Crystal record: VAsO5 (P4/nmm)

This crystal was built from VPO5 (P4/n) by replacing P by As.

Method
VASP relaxed the cell in HSE06+D3, with PBE PAW potentials (O, V_sv, As), a 520 eV cutoff, Gaussian smearing of 0.02 eV, 25% exact exchange screened at 0.2 1/Å, and energies, forces and stresses corrected to twice the k-points along each axis by r2SCAN's change. That geometry also served for G0W0@HSE06 (VASP).

Computing times, on virtual CPUs of a shared AMD EPYC server
Method | k-points | One run
HSE06+D3 (VASP) | 2×2×3 | not given
r2SCAN+D3(BJ) (our DFT code) | 4×4×6 | 31 s on 1 CPU
r2SCAN (our DFT code) | 4×4×6 | 34 s on 1 CPU
MN12-SX (VASP) | 2×2×3 | not given
G0W0@HSE06 (VASP) | 2×2×3 | not given
evGW0@r2SCAN (VASP) | 2×2×3 | not given
One run is the wall time to compute the 14-atom cell from scratch, at fixed geometry with those k-points, plus any analysis of its bands, orbitals and charges, which differs between methods. Semilocal runs correct the energies, forces and stresses of HSE06+D3 (VASP) for a coarse k-mesh, and a single run's time leaves them out.

A machine-learned potential finds that this structure, once disturbed, distorts and gains at least 6 meV per atom. The G0W0@HSE06 gap is rough, as its basis and k-mesh aren't fully converged. HSE06+D3 (VASP): In tests on layered crystals, this functional mostly had a layer's own lattice within 1%, but put the layers 2 to 3% too far apart. The HSE06+D3 k-mesh is coarse, which can put its gap about 0.1 eV off.

Properties
Band gap (eV): HSE06+D3 gives 3.44, G0W0@HSE06 gives 4.28
Volume per atom (Å³): HSE06+D3 gives 12.83

In HSE06+D3 the gap is indirect; the valence edge is mainly O p; the conduction edge is mainly V d. The self-consistent evGW0@r2SCAN in the program VASP gives a band gap of 4.38 eV. Local-orbital vdW-DF2 in the program SIESTA disagrees on the band gap, giving 1.41 eV. rVV10 in the program VASP disagrees on the band gap, giving 1.48 eV.

Experiment
A sample of this composition has been made, with a cell that fits P21/c (Ezzine Yahmed et al., 2011).

Stability
At 0 K, HSE06+D3 finds it unstable, with imaginary vibration at the zone centre (down to 58i cm⁻¹).

Structure
{"space_group": "P4/nmm (No. 129, origin choice 1)", "abc_angstrom": [6.382, 6.382, 4.41], "angles": [90, 90, 90], "sites": [["O", "2c", 0, 0.5, 0.2272], ["O", "8i", 0.2137, 0, 0.2248], ["As", "2a", 0, 0, 0], ["V", "2c", 0.5, 0, 0.1264]]}